Relaxed structures: In4TeSe2S

The S and Se atoms of In4TeSe2S were arranged in different patterns on the sites that they share. All patterns used one cell of 16 atoms with 6 of these sites, and the atoms and the lattice relaxed.

In4TeSe2S (P3m1), P3m1 order with 25% unlike pairs, relaxed in PBE+D3(BJ) (VASP):
{"group": "P3m1", "cell": {"a": 4.071, "c": 16.773}, "sites": [["In", "1a", 0, 0, 0.16], ["In", "1a", 0, 0, 0.3267], ["In", "1b", "1/3", "2/3", 0.6801], ["In", "1b", "1/3", "2/3", 0.8464], ["S", "1a", 0, 0, 0.9104], ["Se", "1b", "1/3", "2/3", 0.085], ["Se", "1b", "1/3", "2/3", 0.4028], ["Te", "1a", 0, 0, 0.5887]]}

In4TeSe2S (P3m1), P3m1 order with 25% unlike pairs, relaxed in PBE+D4 (our DFT code):
{"group": "P3m1", "cell": {"a": 4.069, "c": 16.728}, "sites": [["In", "1a", 0, 0, 0.1599], ["In", "1a", 0, 0, 0.3269], ["In", "1c", "2/3", "1/3", 0.6798], ["In", "1c", "2/3", "1/3", 0.8465], ["S", "1a", 0, 0, 0.9106], ["Se", "1c", "2/3", "1/3", 0.0848], ["Se", "1c", "2/3", "1/3", 0.4031], ["Te", "1a", 0, 0, 0.5883]]}

In4TeSe2S (P3m1), P3m1 order with 12% unlike pairs, relaxed in PBE+D3(BJ) (VASP):
{"group": "P3m1", "cell": {"a": 4.07, "c": 33.565}, "sites": [["In", "1a", 0, 0, 0.3337], ["In", "1a", 0, 0, 0.4166], ["In", "1a", 0, 0, 0.8412], ["In", "1a", 0, 0, 0.9242], ["In", "1b", "1/3", "2/3", 0.0809], ["In", "1b", "1/3", "2/3", 0.1645], ["In", "1b", "1/3", "2/3", 0.5815], ["In", "1b", "1/3", "2/3", 0.6648], ["S", "1a", 0, 0, 0.0492], ["S", "1a", 0, 0, 0.1967], ["Se", "1a", 0, 0, 0.5439], ["Se", "1a", 0, 0, 0.7028], ["Se", "1b", "1/3", "2/3", 0.4545], ["Se", "1b", "1/3", "2/3", 0.9619], ["Te", "1b", "1/3", "2/3", 0.2881], ["Te", "1b", "1/3", "2/3", 0.7955]]}

In4TeSe2S (P3m1), P3m1 order with 12% unlike pairs, relaxed in PBE+D4 (our DFT code):
{"group": "P3m1", "cell": {"a": 4.069, "c": 33.468}, "sites": [["In", "1a", 0, 0, 0.3336], ["In", "1a", 0, 0, 0.4167], ["In", "1a", 0, 0, 0.8413], ["In", "1a", 0, 0, 0.9244], ["In", "1b", "1/3", "2/3", 0.0807], ["In", "1b", "1/3", "2/3", 0.1646], ["In", "1b", "1/3", "2/3", 0.5814], ["In", "1b", "1/3", "2/3", 0.6649], ["S", "1a", 0, 0, 0.049], ["S", "1a", 0, 0, 0.1968], ["Se", "1a", 0, 0, 0.5437], ["Se", "1a", 0, 0, 0.7029], ["Se", "1b", "1/3", "2/3", 0.4546], ["Se", "1b", "1/3", "2/3", 0.9622], ["Te", "1b", "1/3", "2/3", 0.2879], ["Te", "1b", "1/3", "2/3", 0.7955]]}

In4TeSe2S (P3m1), P3m1 order with 0% unlike pairs, relaxed in PBE+D3(BJ) (VASP):
{"group": "P3m1", "cell": {"a": 4.07, "c": 16.809}, "sites": [["In", "1a", 0, 0, 0.1616], ["In", "1a", 0, 0, 0.3272], ["In", "1b", "1/3", "2/3", 0.6657], ["In", "1b", "1/3", "2/3", 0.8324], ["S", "1a", 0, 0, 0.6015], ["Se", "1a", 0, 0, 0.9075], ["Se", "1b", "1/3", "2/3", 0.0859], ["Te", "1b", "1/3", "2/3", 0.4182]]}

In4TeSe2S (P3m1), P3m1 order with 0% unlike pairs, relaxed in PBE+D4 (our DFT code):
{"group": "P3m1", "cell": {"a": 4.068, "c": 16.758}, "sites": [["In", "1a", 0, 0, 0.1614], ["In", "1a", 0, 0, 0.3274], ["In", "1b", "1/3", "2/3", 0.6655], ["In", "1b", "1/3", "2/3", 0.8326], ["S", "1a", 0, 0, 0.6012], ["Se", "1a", 0, 0, 0.9078], ["Se", "1b", "1/3", "2/3", 0.0856], ["Te", "1b", "1/3", "2/3", 0.4185]]}
